Computed properties of MgGaAlSe4 (I-4)

This crystal was modelled from ZnGaAlSe4 (I-4; itself made from ZnGaAlS4 by substitution) by replacing Zn by Mg.

The geometry is from r2SCAN (our DFT code, 500 eV cutoff) under symmetry constraints. Single-point runs followed with the hybrid HSE06 (VASP). Values from PBEsol (VASP) and the machine-learned potential SevenNet-0 follow a separate relaxation.

Computing times, on virtual CPUs of a shared Intel Xeon (Granite Rapids) server
Method | k-points | One run
r2SCAN (our DFT code) | 6×6×6 | 2.2 min on 1 CPU
PBEsol (VASP) | 6×6×6 | not given
HSE06 (VASP) | 3×3×3 | not given
SevenNet-0 | n/a | under 1 s on 1 CPU
One run is the wall time to compute the 7-atom cell from scratch, at fixed geometry with those k-points, plus any analysis of its bands, orbitals and charges, which differs between methods.

Band gap (eV): r2SCAN gives 2.93, HSE06 gives 3.34, PBEsol gives 2.22
Formation energy (eV/atom): r2SCAN gives −1.053, PBEsol gives −0.853, SevenNet-0 gives −0.902
Volume per atom (Å³): r2SCAN gives 25.62, PBEsol gives 25.02, SevenNet-0 gives 26.13
Mean static permittivity: r2SCAN gives 8.0, PBEsol gives 9.0
Bulk modulus (GPa): SevenNet-0 gives 34
Harmonic-mean electron mass (m_e): r2SCAN gives 0.238
Harmonic-mean hole mass (m_e): r2SCAN gives 0.66
Mean electronic permittivity: r2SCAN gives 5.34, PBEsol gives 6.22

In r2SCAN the gap is direct; the valence edge is mainly Se p; the conduction edge is mainly Se p, Mg s, Ga s and Se s.

At 0 K, r2SCAN finds no imaginary vibration at the zone centre.

The crystal is tetragonal (I-4). Its primitive cell in POSCAR format:
MgGaAlSe4
1.0
-2.885 2.885 5.3875
2.885 -2.885 5.3875
2.885 2.885 -5.3875
Al Mg Ga Se
1 1 1 4
Direct
0.5 0.5 0
0 0 0
0.25 0.75 0.5
0.6059 0.6014 0.4727
0.1287 0.1333 0.5273
0.8667 0.3941 0.9955
0.3986 0.8713 0.0045

Mg has 4 Se at 2.58 Å; Al has 4 Se at 2.40 Å; Ga has 4 Se at 2.42 Å.